Magnetic moments of TbMn2S4 (Cccm)

The starting structure is that of EuIn2S4 (Cccm), with Eu replaced by Tb, and In replaced by Mn.

VASP relaxed the atoms and the lattice in PBE, with PBE PAW potentials (S, Mn_pv, Tb_3), a 520 eV cutoff, Gaussian smearing of 0.05 eV and 4×4×2 k-points along the computed cell's own vectors. The spins are collinear and spin–orbit coupling is left out, so no moment has an orbital part. An atom's moment is the part within a sphere round it, so the atoms' moments needn't add up to the cell's. In a test, such moments on V to Ni lay typically 0.2 to 0.4 μB from measured ordered moments. In a test, a search of spin orders like the one below ended with antiparallel spins for three in four known antiferromagnets, and with parallel ones for seven in eight ferromagnets.

Computing times, on virtual CPUs of a shared server
Method | k-points | Work | Runs | Total CPU time
PBE (VASP) | 4×4×2 | 1 cell of 14 atoms, relaxed | 15 | 3.1 h
A total includes any relaxation, mostly from another method's geometry, and further runs for band edges, spin states, other properties or references, whose cells and meshes can differ.

A machine-learned potential finds that the relaxed structure, once disturbed, distorts and gains about 51 meV per atom or more. The 4f electrons of Tb are frozen in the core, as in Tb³⁺, so no computed moment includes theirs. By Hund's rules the free ion has 9 μB, from spin and orbit together, and a crystal's field can lower that. The PBE formation energy is against the pure elements, each relaxed by the same method. It includes the fitted corrections of Wang et al. (2021) that the Materials Project uses: −0.503 eV for each S. In a test on known compounds, such values lay typically 0.05 eV per atom from measured enthalpies, and over 0.18 in one case of ten. It doesn't show whether the crystal is stable against other compounds.

The crystal is orthorhombic (Cccm). Its 14-atom cell in fractional coordinates:
a, b, c = 5.657, 5.657, 9.811 Å; α, β, γ = 90°, 90°, 116.11°
S 0.3471 0.2021 0
S 0.6529 0.7979 0
S 0.7979 0.6529 0.5
S 0.2021 0.3471 0.5
S 0.5 0 0.3202
S 0 0.5 0.1798
S 0.5 0 0.6798
S 0 0.5 0.8202
Mn 0.7728 0.24 0
Mn 0.2272 0.76 0
Mn 0.76 0.2272 0.5
Mn 0.24 0.7728 0.5
Tb 0.5 0.5 0.25
Tb 0.5 0.5 0.75

Spin moments in μB, without the 4f electrons of Tb, in the same order of atoms:
PBE: 0.00 0.00 0.00 0.00 0.00 0.00 0.00 0.00 3.40 −3.40 −3.40 3.40 0.00 0.00

Net spin moment of the 14-atom cell, without the 4f electrons of Tb: PBE gives 0.00 μB
Formation energy: PBE gives −1.320 eV/atom
Volume: PBE gives 20.14 Å³ per atom

In PBE the state given has antiparallel spins that cancel, and no gap or one of under 0.1 eV. Its spins started with sizes of 5 μB on Mn. The crystal was first relaxed from a start with parallel spins, and two other patterns of signs were then tried at that geometry. The lower lay 151 meV per atom of Mn below the first state, so it was relaxed in its turn and is the one given. The first had parallel spins, with a net moment of 18.00 μB for this cell. An order that wasn't tried may lie lower. The relaxation kept the symmetry of the atoms and their starting spins. Any distortions of under 0.02 Å were then averaged out.